Relaxed structures: LaCeCu2Sn2

Biaxial strain was applied to LaCeCu2Sn2 in the (11-20) plane. Positive strain is tensile. The atoms and the rest of the lattice relaxed, so that the only stress is the imposed one.

LaCeCu2Sn2 (P-3m1), spin-polarized, unstable to distortion according to a learned potential, relaxed in PBE (GPAW):
{"group": "P-3m1", "cell": {"a": 4.586, "c": 8.034}, "sites": [["Ce", "1a", 0, 0, 0], ["Cu", "2d", "1/3", "2/3", 0.2299], ["La", "1b", 0, 0, 0.5], ["Sn", "2d", "1/3", "2/3", 0.7607]]}

LaCeCu2Sn2 (P-3m1), -1.5% biaxial strain in the (11-20) plane, spin-polarized, relaxed in PBE (GPAW):
{"group": "C2/m", "cell": {"a": 7.823, "b": 4.63, "c": 7.913, "beta": 90.0}, "sites": [["Ce", "2a", 0, 0, 0], ["Cu", "4i", 0.17, 0.5, 0.7712], ["La", "2c", 0, 0, 0.5], ["Sn", "4i", 0.1651, 0.5, 0.2386]]}

LaCeCu2Sn2 (P-3m1), +1.5% biaxial strain in the (11-20) plane, spin-polarized, relaxed in PBE (GPAW):
{"group": "C2/m", "cell": {"a": 8.061, "b": 4.542, "c": 8.154, "beta": 90.0}, "sites": [["Ce", "2a", 0, 0, 0], ["Cu", "4i", 0.1634, 0.5, 0.7689], ["La", "2c", 0, 0, 0.5], ["Sn", "4i", 0.1681, 0.5, 0.2399]]}

LaCeCu2Sn2 (P-3m1), +3% biaxial strain in the (11-20) plane, spin-polarized, relaxed in PBE (GPAW):
{"group": "C2/m", "cell": {"a": 8.181, "b": 4.499, "c": 8.275, "beta": 90.0}, "sites": [["Ce", "2a", 0, 0, 0], ["Cu", "4i", 0.16, 0.5, 0.7676], ["La", "2c", 0, 0, 0.5], ["Sn", "4i", 0.1696, 0.5, 0.2406]]}

LaCeCu2Sn2 (P-3m1), +3% biaxial strain in the (11-20) plane, other dimensions held, spin-polarized, relaxed in PBE (GPAW):
{"group": "C2/m", "cell": {"a": 8.181, "b": 4.585, "c": 8.275, "beta": 90.0}, "sites": [["Ce", "2a", 0, 0, 0], ["Cu", "4i", 0.1629, 0.5, 0.7679], ["La", "2c", 0, 0, 0.5], ["Sn", "4i", 0.1684, 0.5, 0.2403]]}
